Monoclinic BaSrSb2O6 from first principles

BaSrSb2O6 was built from BaBiO3 (C2/m) by replacing 50% of the Ba by Sr in an ordered pattern, then replacing Bi by Sb.

How was it computed?
Structure relaxed by r2SCAN in the program VASP. Also run on that structure: the hybrid HSE06 (VASP). Relaxed separately: PBEsol (GPAW).

Computing times, on virtual CPUs of a shared Intel Xeon server
Method | k-points | One run
r2SCAN (VASP) | 6×6×6 | not given
PBEsol (GPAW) | 6×6×6 | 2.1 min on 8 CPUs
LAK (VASP) | 6×6×6 | not given
MS1 (VASP) | 6×6×6 | not given
HSE06 (VASP) | 3×3×3 | not given
HSE06+BSE (VASP) | 6×6×6 | not given
One run is the wall time to compute the 10-atom cell from scratch, at fixed geometry with those k-points, plus any analysis of its bands, orbitals and charges, which differs between methods. The time of a method with +BSE in its name includes its semilocal bands and screening, but not the run whose gap it borrows.

Spin-orbit coupling is left out of the properties listed below, though the crystal holds Sb. Optical values are for the mean permittivity over polarisations, from direct transitions, broadened by 0.1 eV or more, and lack excitons, local fields and phonons. They have a k-mesh of their own (8×8×8), which can leave them a few per cent off. For HSE06 they come from the transitions of r2SCAN, all moved by the difference between the direct gaps, which can jump by a few tenths of an eV where that gap changes its k-point or its bands. The onset of absorption is not the band gap. In tests on known crystals, it was typically 23% too low in PBEsol and 8% too low in r2SCAN, but 9% too high with the hybrid HSE06. In tests on transparent crystals, the index at 589 nm was typically 11% too high in PBEsol and 6% too high in r2SCAN, and 3 or 4% off with the hybrid HSE06.

Where are the atoms?
The crystal is monoclinic (Cm). Its primitive cell in extended XYZ format, in Å:
10
Lattice="5.119 -2.9595 0.0022 5.119 2.9595 0.0022 -3.4507 0 4.8802" pbc="T T T"
O 2.099 0 0.908
O 4.81 0 3.881
O 4.427 -1.46 1.536
O 2.298 1.369 3.442
O 2.298 -1.369 3.442
O 4.427 1.46 1.536
Sr -0.007 0 3.588
Ba 6.808 0 1.232
Sb 6.777 0 4.865
Sb 3.391 0 2.436

Sr has 5 O at 2.58 to 2.68 Å; Sb has 6 O at 2.00 to 2.30 Å.

What does the calculation predict?
Property | r2SCAN | HSE06 | PBEsol
Band gap (eV) | 1.11 | 1.64 | 0.81
Formation energy (eV/atom) | −2.254 | n/a | −2.092
Volume per atom (Å³) | 14.79 | n/a | 14.67
Onset of strong absorption (10 per μm), in eV | 2.09 | 2.68 | 1.77
Reflectance at 589 nm (%) | 31.6 | 19.5 | 36.3
Refractive index at 589 nm | 3.49 | 2.58 | 2.64

In r2SCAN the gap is indirect; the valence edge is mainly O p and Sb s; the conduction edge is mainly Sb s, Sb p and O p.

What is known of its stability?
At 0 K, the machine-learned potential MACE-MPA-0 finds it unstable, with imaginary vibration in a supercell of 80 atoms (down to 83i cm⁻¹).